TiVCSi (R3m)

TiVCSi was modelled from ZrTaCSi (R3m; itself made from ZrTaC2 by substitution) by replacing Ta by V, then replacing Zr by Ti.

The DFT code relaxed the cell in r2SCAN, with the DFT code's soft PAW datasets, plane waves to 500 eV, Gaussian smearing of 0.1 eV. A copy was also relaxed with the machine-learned potential MACE-MPA-0.

Computing times, on virtual CPUs of a shared Intel Xeon (Granite Rapids) server
Method | k-points | One run
r2SCAN | 14×14×14 | 2.7 min on 1 CPU
r2SCAN+D3(BJ) | 14×14×14 | 1.8 min on 1 CPU
MACE-MPA-0 | n/a | under 1 s on 1 CPU
One run is the wall time to compute the 4-atom cell from scratch, at fixed geometry with those k-points, plus any analysis of its bands, orbitals and charges, which differs between methods.

A machine-learned potential finds that this structure, once disturbed, distorts and gains at least 11 meV per atom. The formation energy's elemental references include diamond-cubic C. The Fermi velocity is from interpolated bands, which at times puts it 10 to 20% too low. The density of states is a broadened average over interpolated bands, and can be 20% or more from the value at the Fermi level itself.

Property | Method and value
Formation energy (eV/atom) | r2SCAN gives −0.620, MACE-MPA-0 gives −0.602
Volume per atom (Å³) | r2SCAN gives 12.22, MACE-MPA-0 gives 12.40
Bulk modulus (GPa) | MACE-MPA-0 gives 168
Density of states at E_F (states/eV per atom) | r2SCAN gives 0.79
Mean Fermi velocity (10⁵ m/s) | r2SCAN gives 2.9

It has no band gap in r2SCAN, and the states at the Fermi level are mainly V d and Ti d.

At 0 K, MACE-MPA-0 finds it unstable, with imaginary vibration in a supercell of 16 atoms (down to 114i cm⁻¹).

data_TiVCSi
_symmetry_space_group_name_H-M 'R3m'
_symmetry_Int_Tables_number 160
_cell_length_a 2.966
_cell_length_b 2.966
_cell_length_c 19.243
_cell_angle_alpha 90
_cell_angle_beta 90
_cell_angle_gamma 120
loop_
_atom_site_label
_atom_site_fract_x
_atom_site_fract_y
_atom_site_fract_z
C1 0 0 0.753
Si1 0 0 0.2464
Ti1 0 0 0.0245
V1 0 0 0.4762